Monoclinic Zr6C4NO from first principles

Zr6C4NO was modelled from Zr6C5O (C2/m) by replacing 20% of the C by N in an ordered pattern.

r2SCAN: meta-GGA DFT, gave the structure
HSE06: hybrid DFT, relaxed for itself
PBEsol: plane-wave DFT, relaxed for itself

Computing times, on virtual CPUs of a shared Intel Xeon server
Method | k-points | One run
r2SCAN | 7×7×6 | 2.7 min on 2 CPUs
PBEsol | 7×7×6 | 2.7 min on 1 CPU
r2SCAN (second run) | 7×7×6 | 96 s on 2 CPUs
HSE06 | 7×7×6 | 2.4 min on 8 CPUs
HISS | 7×7×6 | 3 min on 8 CPUs
One run is the wall time to compute the 12-atom cell from scratch, at fixed geometry with those k-points, plus any analysis of its bands, orbitals and charges, which differs between methods.

The formation energy's elemental references include diamond-cubic C. HSE06 tends to make a metal's bands too wide and its moments too large, so a GGA is often nearer to measurement. The density of states is a broadened average over interpolated bands, and can be 20% or more from the value at the Fermi level itself.

The crystal is monoclinic (C2/m). Its primitive cell in POSCAR format:
Zr6C4NO
1.0
2.8612 -4.9638 0.0018
2.8612 4.9638 0.0018
-1.913 0 5.3904
N C O Zr
1 4 1 6
Direct
0 0 0
0.6675 0.3325 0
0.3325 0.6675 0
0.8329 0.1671 0.5
0.1671 0.8329 0.5
0.5 0.5 0.5
0.2421 0.2421 0.758
0.7579 0.7579 0.242
0.074 0.4181 0.2481
0.926 0.5819 0.7519
0.5819 0.926 0.7519
0.4181 0.074 0.2481

At 0 K, PBEsol finds no imaginary vibration at the zone centre. Its r2SCAN energy of mixing from Zr6C5O and Zr6N5O in the C2/m structure is −22 meV/atom.

Formation energy (eV/atom): r2SCAN gives −1.581, HSE06 gives −1.515, PBEsol gives −1.471
Volume per atom (Å³): r2SCAN gives 12.76, HSE06 gives 12.58, PBEsol gives 12.45
Bulk modulus (GPa): r2SCAN gives 230, PBEsol gives 237
Density of states within 0.4 eV of E_F (states/eV per atom): r2SCAN gives 0.25, HSE06 gives 0.21, PBEsol gives 0.26

It has no band gap in r2SCAN, and the states at the Fermi level are mainly Zr d. It has none in HSE06 or HISS either.